Relaxed structures: HfTiSn2C4

Biaxial strain was applied to HfTiSn2C4 in the (11-20) plane. Positive strain is tensile. The atoms and the rest of the lattice relaxed, so that the only stress is the imposed one.

HfTiSn2C4 (P3m1), -1% biaxial strain in the (11-20) plane, relaxed in r2SCAN:
{"group": "Cm", "cell": {"a": 6.038, "b": 3.549, "c": 11.314, "beta": 90.0}, "sites": [["C", "2a", 0.1695, 0.5, 0.2487], ["C", "2a", 0.3313, 0, 0.9864], ["C", "2a", 0.3354, 0, 0.502], ["C", "2a", 0.4968, 0.5, 0.7604], ["Hf", "2a", 0.1708, 0.5, 0.4394], ["Sn", "2a", 0.3324, 0, 0.6957], ["Sn", "2a", 0.3341, 0, 0.1812], ["Ti", "2a", 0.4965, 0.5, 0.9382]]}

HfTiSn2C4 (P3m1), -1% biaxial strain in the (11-20) plane, relaxed in PBEsol:
{"group": "Cm", "cell": {"a": 6.01, "b": 3.534, "c": 11.27, "beta": 90.0}, "sites": [["C", "2a", 0.1698, 0.5, 0.2485], ["C", "2a", 0.331, 0, 0.9858], ["C", "2a", 0.3357, 0, 0.5021], ["C", "2a", 0.4965, 0.5, 0.7611], ["Hf", "2a", 0.1712, 0.5, 0.4391], ["Sn", "2a", 0.3323, 0, 0.696], ["Sn", "2a", 0.3342, 0, 0.1809], ["Ti", "2a", 0.496, 0.5, 0.9386]]}

HfTiSn2C4 (P3m1), -2% biaxial strain in the (11-20) plane, relaxed in r2SCAN:
{"group": "Cm", "cell": {"a": 5.977, "b": 3.58, "c": 11.2, "beta": 90.0}, "sites": [["C", "2a", 0.1732, 0.5, 0.2482], ["C", "2a", 0.3287, 0, 0.9857], ["C", "2a", 0.3381, 0, 0.5018], ["C", "2a", 0.4926, 0.5, 0.7601], ["Hf", "2a", 0.1758, 0.5, 0.4398], ["Sn", "2a", 0.3308, 0, 0.6963], ["Sn", "2a", 0.3354, 0, 0.1813], ["Ti", "2a", 0.492, 0.5, 0.9387]]}

HfTiSn2C4 (P3m1), -2% biaxial strain in the (11-20) plane, relaxed in PBEsol:
{"group": "Cm", "cell": {"a": 5.949, "b": 3.567, "c": 11.156, "beta": 90.0}, "sites": [["C", "2a", 0.1738, 0.5, 0.248], ["C", "2a", 0.3279, 0, 0.9851], ["C", "2a", 0.3392, 0, 0.5018], ["C", "2a", 0.4919, 0.5, 0.7608], ["Hf", "2a", 0.1771, 0.5, 0.4395], ["Sn", "2a", 0.3304, 0, 0.6967], ["Sn", "2a", 0.3357, 0, 0.181], ["Ti", "2a", 0.4908, 0.5, 0.9392]]}

HfTiSn2C4 (P3m1), -3% biaxial strain in the (11-20) plane, relaxed in r2SCAN:
{"group": "Cm", "cell": {"a": 5.916, "b": 3.615, "c": 11.086, "beta": 90.0}, "sites": [["C", "2a", 0.1779, 0.5, 0.2476], ["C", "2a", 0.3254, 0, 0.985], ["C", "2a", 0.3416, 0, 0.5014], ["C", "2a", 0.4873, 0.5, 0.7598], ["Hf", "2a", 0.1821, 0.5, 0.4403], ["Sn", "2a", 0.3285, 0, 0.697], ["Sn", "2a", 0.3374, 0, 0.1815], ["Ti", "2a", 0.4864, 0.5, 0.9393]]}

HfTiSn2C4 (P3m1), -3% biaxial strain in the (11-20) plane, relaxed in PBEsol:
{"group": "Cm", "cell": {"a": 5.889, "b": 3.604, "c": 11.042, "beta": 90.0}, "sites": [["C", "2a", 0.1793, 0.5, 0.2474], ["C", "2a", 0.3235, 0, 0.9843], ["C", "2a", 0.344, 0, 0.5014], ["C", "2a", 0.4856, 0.5, 0.7604], ["Hf", "2a", 0.1848, 0.5, 0.4401], ["Sn", "2a", 0.3273, 0, 0.6973], ["Sn", "2a", 0.3383, 0, 0.1813], ["Ti", "2a", 0.4839, 0.5, 0.9398]]}

HfTiSn2C4 (P3m1), -3% biaxial strain in the (11-20) plane, other dimensions held, relaxed in r2SCAN:
{"group": "Cm", "cell": {"a": 5.916, "b": 3.521, "c": 11.086, "beta": 90.0}, "sites": [["C", "2a", 0.1728, 0.5, 0.2476], ["C", "2a", 0.329, 0, 0.9858], ["C", "2a", 0.338, 0, 0.5025], ["C", "2a", 0.4931, 0.5, 0.7602], ["Hf", "2a", 0.1751, 0.5, 0.4394], ["Sn", "2a", 0.3307, 0, 0.6966], ["Sn", "2a", 0.3354, 0, 0.1809], ["Ti", "2a", 0.4925, 0.5, 0.9389]]}

HfTiSn2C4 (P3m1), -3% biaxial strain in the (11-20) plane, other dimensions held, relaxed in PBEsol:
{"group": "Cm", "cell": {"a": 5.889, "b": 3.505, "c": 11.042, "beta": 90.0}, "sites": [["C", "2a", 0.173, 0.5, 0.2474], ["C", "2a", 0.3282, 0, 0.9851], ["C", "2a", 0.3392, 0, 0.5026], ["C", "2a", 0.4925, 0.5, 0.7609], ["Hf", "2a", 0.1764, 0.5, 0.4391], ["Sn", "2a", 0.3303, 0, 0.6969], ["Sn", "2a", 0.3356, 0, 0.1805], ["Ti", "2a", 0.4915, 0.5, 0.9394]]}
